Relaxed structures: Ti2TaNbC4

In Ti2TaNbC4, every Ta atom was replaced by Mo, Hf or W. Each began in the structure of Ti2TaNbC4, and the atoms and the lattice relaxed within its symmetry.

Ti2TaNbC4 (P4mm), relaxed in LDA (Quantum ESPRESSO):
{"group": "P4mm", "cell": {"a": 3.079, "c": 8.687}, "sites": [["C", "1a", 0, 0, 0.2463], ["C", "1a", 0, 0, 0.754], ["C", "1b", 0.5, 0.5, 0.0025], ["C", "1b", 0.5, 0.5, 0.4971], ["Nb", "1a", 0, 0, 0.4915], ["Ta", "1b", 0.5, 0.5, 0.7574], ["Ti", "1a", 0, 0, 0.0063], ["Ti", "1b", 0.5, 0.5, 0.245]]}

Ti2TaNbC4 (P4mm), relaxed in r2SCAN+SOC (our DFT code):
{"group": "P4mm", "cell": {"a": 3.119, "c": 8.807}, "sites": [["C", "1a", 0, 0, 0.2466], ["C", "1a", 0, 0, 0.7541], ["C", "1b", 0.5, 0.5, 0.0017], ["C", "1b", 0.5, 0.5, 0.4975], ["Nb", "1a", 0, 0, 0.4901], ["Ta", "1b", 0.5, 0.5, 0.7586], ["Ti", "1a", 0, 0, 0.0072], ["Ti", "1b", 0.5, 0.5, 0.2443]]}

Ti2TaNbC4 (P4mm), relaxed in OFR2 (VASP):
{"group": "P4mm", "cell": {"a": 3.114, "c": 8.792}, "sites": [["C", "1a", 0, 0, 0.2465], ["C", "1a", 0, 0, 0.7539], ["C", "1b", 0.5, 0.5, 0.0022], ["C", "1b", 0.5, 0.5, 0.4971], ["Nb", "1a", 0, 0, 0.4908], ["Ta", "1b", 0.5, 0.5, 0.7578], ["Ti", "1a", 0, 0, 0.0068], ["Ti", "1b", 0.5, 0.5, 0.2449]]}

Ti2TaNbC4 (P4mm), relaxed in HSE06 (our DFT code):
{"group": "P4mm", "cell": {"a": 3.106, "c": 8.75}, "sites": [["C", "1a", 0, 0, 0.2464], ["C", "1a", 0, 0, 0.7538], ["C", "1b", 0.5, 0.5, 0.0022], ["C", "1b", 0.5, 0.5, 0.4971], ["Nb", "1a", 0, 0, 0.4898], ["Ta", "1b", 0.5, 0.5, 0.7581], ["Ti", "1a", 0, 0, 0.0077], ["Ti", "1b", 0.5, 0.5, 0.245]]}

Ti2TaNbC4 (P4mm), relaxed in HISS (our DFT code):
{"group": "P4mm", "cell": {"a": 3.097, "c": 8.719}, "sites": [["C", "1a", 0, 0, 0.2462], ["C", "1a", 0, 0, 0.7539], ["C", "1b", 0.5, 0.5, 0.0023], ["C", "1b", 0.5, 0.5, 0.497], ["Nb", "1a", 0, 0, 0.4897], ["Ta", "1b", 0.5, 0.5, 0.7582], ["Ti", "1a", 0, 0, 0.008], ["Ti", "1b", 0.5, 0.5, 0.2447]]}

Ti2MoNbC4 (P4mm), unstable to distortion according to a learned potential, relaxed in PBEsol (our DFT code):
{"group": "P4mm", "cell": {"a": 3.075, "c": 8.666}, "sites": [["C", "1a", 0, 0, 0.2473], ["C", "1a", 0, 0, 0.7548], ["C", "1b", 0.5, 0.5, 0.0014], ["C", "1b", 0.5, 0.5, 0.4974], ["Mo", "1b", 0.5, 0.5, 0.7587], ["Nb", "1a", 0, 0, 0.496], ["Ti", "1a", 0, 0, 0.0012], ["Ti", "1b", 0.5, 0.5, 0.2433]]}

Ti2MoNbC4 (P4mm), unstable to distortion according to a learned potential, relaxed in r2SCAN+SOC (our DFT code):
{"group": "P4mm", "cell": {"a": 3.098, "c": 8.73}, "sites": [["C", "1a", 0, 0, 0.2477], ["C", "1a", 0, 0, 0.7549], ["C", "1b", 0.5, 0.5, 0.0018], ["C", "1b", 0.5, 0.5, 0.497], ["Mo", "1b", 0.5, 0.5, 0.7597], ["Nb", "1a", 0, 0, 0.4959], ["Ti", "1a", 0, 0, 0.0009], ["Ti", "1b", 0.5, 0.5, 0.2421]]}

Ti2MoNbC4 (P4mm), unstable to distortion according to a learned potential, relaxed in OFR2 (VASP):
{"group": "P4mm", "cell": {"a": 3.092, "c": 8.716}, "sites": [["C", "1a", 0, 0, 0.2475], ["C", "1a", 0, 0, 0.7547], ["C", "1b", 0.5, 0.5, 0.0019], ["C", "1b", 0.5, 0.5, 0.4969], ["Mo", "1b", 0.5, 0.5, 0.7584], ["Nb", "1a", 0, 0, 0.4965], ["Ti", "1a", 0, 0, 0.0011], ["Ti", "1b", 0.5, 0.5, 0.243]]}

Ti2MoNbC4 (P4mm), unstable to distortion according to a learned potential, relaxed in HSE06 (our DFT code):
{"group": "P4mm", "cell": {"a": 3.076, "c": 8.684}, "sites": [["C", "1a", 0, 0, 0.2481], ["C", "1a", 0, 0, 0.7554], ["C", "1b", 0.5, 0.5, 0.0024], ["C", "1b", 0.5, 0.5, 0.4961], ["Mo", "1b", 0.5, 0.5, 0.7569], ["Nb", "1a", 0, 0, 0.5], ["Ti", "1a", 0, 0, 0.9991], ["Ti", "1b", 0.5, 0.5, 0.242]]}

Ti2MoNbC4 (P4mm), unstable to distortion according to a learned potential, relaxed in HISS (our DFT code):
{"group": "P4mm", "cell": {"a": 3.065, "c": 8.658}, "sites": [["C", "1a", 0, 0, 0.2478], ["C", "1a", 0, 0, 0.7559], ["C", "1b", 0.5, 0.5, 0.0027], ["C", "1b", 0.5, 0.5, 0.4955], ["Mo", "1b", 0.5, 0.5, 0.7557], ["Nb", "1a", 0, 0, 0.5012], ["Ti", "1a", 0, 0, 0.9991], ["Ti", "1b", 0.5, 0.5, 0.2421]]}

Ti2HfNbC4 (P4mm), relaxed in PBEsol (our DFT code):
{"group": "P4mm", "cell": {"a": 3.135, "c": 8.798}, "sites": [["C", "1a", 0, 0, 0.247], ["C", "1a", 0, 0, 0.752], ["C", "1b", 0.5, 0.5, 0.0085], ["C", "1b", 0.5, 0.5, 0.4923], ["Hf", "1b", 0.5, 0.5, 0.7544], ["Nb", "1a", 0, 0, 0.4929], ["Ti", "1a", 0, 0, 0.0071], ["Ti", "1b", 0.5, 0.5, 0.2458]]}

Ti2HfNbC4 (P4mm), relaxed in LDA (Quantum ESPRESSO):
{"group": "P4mm", "cell": {"a": 3.116, "c": 8.745}, "sites": [["C", "1a", 0, 0, 0.2468], ["C", "1a", 0, 0, 0.7521], ["C", "1b", 0.5, 0.5, 0.0086], ["C", "1b", 0.5, 0.5, 0.4923], ["Hf", "1b", 0.5, 0.5, 0.7546], ["Nb", "1a", 0, 0, 0.4929], ["Ti", "1a", 0, 0, 0.0071], ["Ti", "1b", 0.5, 0.5, 0.2457]]}

Ti2HfNbC4 (P4mm), relaxed in r2SCAN+SOC (our DFT code):
{"group": "P4mm", "cell": {"a": 3.159, "c": 8.858}, "sites": [["C", "1a", 0, 0, 0.2472], ["C", "1a", 0, 0, 0.752], ["C", "1b", 0.5, 0.5, 0.0085], ["C", "1b", 0.5, 0.5, 0.4923], ["Hf", "1b", 0.5, 0.5, 0.7549], ["Nb", "1a", 0, 0, 0.4923], ["Ti", "1a", 0, 0, 0.0076], ["Ti", "1b", 0.5, 0.5, 0.2453]]}

Ti2HfNbC4 (P4mm), relaxed in OFR2 (VASP):
{"group": "P4mm", "cell": {"a": 3.151, "c": 8.84}, "sites": [["C", "1a", 0, 0, 0.2472], ["C", "1a", 0, 0, 0.752], ["C", "1b", 0.5, 0.5, 0.0083], ["C", "1b", 0.5, 0.5, 0.4925], ["Hf", "1b", 0.5, 0.5, 0.7545], ["Nb", "1a", 0, 0, 0.4929], ["Ti", "1a", 0, 0, 0.0071], ["Ti", "1b", 0.5, 0.5, 0.2456]]}

Ti2HfNbC4 (P4mm), relaxed in HSE06 (our DFT code):
{"group": "P4mm", "cell": {"a": 3.145, "c": 8.831}, "sites": [["C", "1a", 0, 0, 0.2471], ["C", "1a", 0, 0, 0.7517], ["C", "1b", 0.5, 0.5, 0.0093], ["C", "1b", 0.5, 0.5, 0.4916], ["Hf", "1b", 0.5, 0.5, 0.7549], ["Nb", "1a", 0, 0, 0.4922], ["Ti", "1a", 0, 0, 0.008], ["Ti", "1b", 0.5, 0.5, 0.2452]]}

Ti2HfNbC4 (P4mm), relaxed in HISS (our DFT code):
{"group": "P4mm", "cell": {"a": 3.137, "c": 8.803}, "sites": [["C", "1a", 0, 0, 0.247], ["C", "1a", 0, 0, 0.7519], ["C", "1b", 0.5, 0.5, 0.0097], ["C", "1b", 0.5, 0.5, 0.4914], ["Hf", "1b", 0.5, 0.5, 0.755], ["Nb", "1a", 0, 0, 0.4921], ["Ti", "1a", 0, 0, 0.0081], ["Ti", "1b", 0.5, 0.5, 0.2449]]}

Ti2WNbC4 (P4mm), relaxed in PBEsol (our DFT code):
{"group": "P4mm", "cell": {"a": 3.079, "c": 8.656}, "sites": [["C", "1a", 0, 0, 0.2468], ["C", "1a", 0, 0, 0.7547], ["C", "1b", 0.5, 0.5, 0.0003], ["C", "1b", 0.5, 0.5, 0.499], ["Nb", "1a", 0, 0, 0.4941], ["Ti", "1a", 0, 0, 0.0026], ["Ti", "1b", 0.5, 0.5, 0.2438], ["W", "1b", 0.5, 0.5, 0.7587]]}

Ti2WNbC4 (P4mm), relaxed in r2SCAN+SOC (our DFT code):
{"group": "P4mm", "cell": {"a": 3.1, "c": 8.716}, "sites": [["C", "1a", 0, 0, 0.2473], ["C", "1a", 0, 0, 0.7546], ["C", "1b", 0.5, 0.5, 0.0001], ["C", "1b", 0.5, 0.5, 0.4993], ["Nb", "1a", 0, 0, 0.4933], ["Ti", "1a", 0, 0, 0.0025], ["Ti", "1b", 0.5, 0.5, 0.2424], ["W", "1b", 0.5, 0.5, 0.7606]]}

Ti2WNbC4 (P4mm), relaxed in OFR2 (VASP):
{"group": "P4mm", "cell": {"a": 3.095, "c": 8.705}, "sites": [["C", "1a", 0, 0, 0.2471], ["C", "1a", 0, 0, 0.7546], ["C", "1b", 0.5, 0.5, 0.0006], ["C", "1b", 0.5, 0.5, 0.4987], ["Nb", "1a", 0, 0, 0.4941], ["Ti", "1a", 0, 0, 0.0026], ["Ti", "1b", 0.5, 0.5, 0.2434], ["W", "1b", 0.5, 0.5, 0.759]]}

Ti2WNbC4 (P4mm), relaxed in HSE06 (our DFT code):
{"group": "P4mm", "cell": {"a": 3.078, "c": 8.685}, "sites": [["C", "1a", 0, 0, 0.2471], ["C", "1a", 0, 0, 0.7553], ["C", "1b", 0.5, 0.5, 0.0005], ["C", "1b", 0.5, 0.5, 0.4982], ["Nb", "1a", 0, 0, 0.4955], ["Ti", "1a", 0, 0, 0.0023], ["Ti", "1b", 0.5, 0.5, 0.243], ["W", "1b", 0.5, 0.5, 0.758]]}

Ti2WNbC4 (P4mm), relaxed in HISS (our DFT code):
{"group": "P4mm", "cell": {"a": 3.068, "c": 8.655}, "sites": [["C", "1a", 0, 0, 0.2469], ["C", "1a", 0, 0, 0.7558], ["C", "1b", 0.5, 0.5, 0.0006], ["C", "1b", 0.5, 0.5, 0.4977], ["Nb", "1a", 0, 0, 0.4969], ["Ti", "1a", 0, 0, 0.0021], ["Ti", "1b", 0.5, 0.5, 0.2431], ["W", "1b", 0.5, 0.5, 0.7569]]}

Ti2HfNbC4 (P4mm), held on the lattice of Ti2TaNbC4, relaxed in r2SCAN (our DFT code):
{"group": "P4mm", "cell": {"a": 3.119, "c": 8.808}, "sites": [["C", "1a", 0, 0, 0.247], ["C", "1a", 0, 0, 0.7521], ["C", "1b", 0.5, 0.5, 0.0084], ["C", "1b", 0.5, 0.5, 0.4923], ["Hf", "1b", 0.5, 0.5, 0.7549], ["Nb", "1a", 0, 0, 0.4926], ["Ti", "1a", 0, 0, 0.0074], ["Ti", "1b", 0.5, 0.5, 0.2453]]}

Ti2HfNbC4 (P4mm), held on the lattice of Ti2TaNbC4, relaxed in PBEsol (our DFT code):
{"group": "P4mm", "cell": {"a": 3.099, "c": 8.743}, "sites": [["C", "1a", 0, 0, 0.2468], ["C", "1a", 0, 0, 0.7522], ["C", "1b", 0.5, 0.5, 0.0083], ["C", "1b", 0.5, 0.5, 0.4924], ["Hf", "1b", 0.5, 0.5, 0.7544], ["Nb", "1a", 0, 0, 0.4931], ["Ti", "1a", 0, 0, 0.0068], ["Ti", "1b", 0.5, 0.5, 0.2459]]}

Ti2HfNbC4 (P4mm), held on the lattice of Ti2TaNbC4, relaxed in r2SCAN+SOC (our DFT code):
{"group": "P4mm", "cell": {"a": 3.119, "c": 8.807}, "sites": [["C", "1a", 0, 0, 0.247], ["C", "1a", 0, 0, 0.7521], ["C", "1b", 0.5, 0.5, 0.0083], ["C", "1b", 0.5, 0.5, 0.4924], ["Hf", "1b", 0.5, 0.5, 0.7549], ["Nb", "1a", 0, 0, 0.4926], ["Ti", "1a", 0, 0, 0.0073], ["Ti", "1b", 0.5, 0.5, 0.2453]]}

Ti2HfNbC4 (P4mm), held on the lattice of Ti2TaNbC4, relaxed in OFR2 (VASP):
{"group": "P4mm", "cell": {"a": 3.114, "c": 8.791}, "sites": [["C", "1a", 0, 0, 0.247], ["C", "1a", 0, 0, 0.7521], ["C", "1b", 0.5, 0.5, 0.0082], ["C", "1b", 0.5, 0.5, 0.4926], ["Hf", "1b", 0.5, 0.5, 0.7545], ["Nb", "1a", 0, 0, 0.4931], ["Ti", "1a", 0, 0, 0.0069], ["Ti", "1b", 0.5, 0.5, 0.2456]]}

Ti2HfNbC4 (P4mm), held on the lattice of Ti2TaNbC4, relaxed in HSE06 (our DFT code):
{"group": "P4mm", "cell": {"a": 3.106, "c": 8.75}, "sites": [["C", "1a", 0, 0, 0.2469], ["C", "1a", 0, 0, 0.7519], ["C", "1b", 0.5, 0.5, 0.0091], ["C", "1b", 0.5, 0.5, 0.4918], ["Hf", "1b", 0.5, 0.5, 0.7548], ["Nb", "1a", 0, 0, 0.4927], ["Ti", "1a", 0, 0, 0.0074], ["Ti", "1b", 0.5, 0.5, 0.2453]]}

Ti2HfNbC4 (P4mm), held on the lattice of Ti2TaNbC4, relaxed in HISS (our DFT code):
{"group": "P4mm", "cell": {"a": 3.097, "c": 8.719}, "sites": [["C", "1a", 0, 0, 0.2468], ["C", "1a", 0, 0, 0.752], ["C", "1b", 0.5, 0.5, 0.0094], ["C", "1b", 0.5, 0.5, 0.4916], ["Hf", "1b", 0.5, 0.5, 0.755], ["Nb", "1a", 0, 0, 0.4926], ["Ti", "1a", 0, 0, 0.0075], ["Ti", "1b", 0.5, 0.5, 0.245]]}
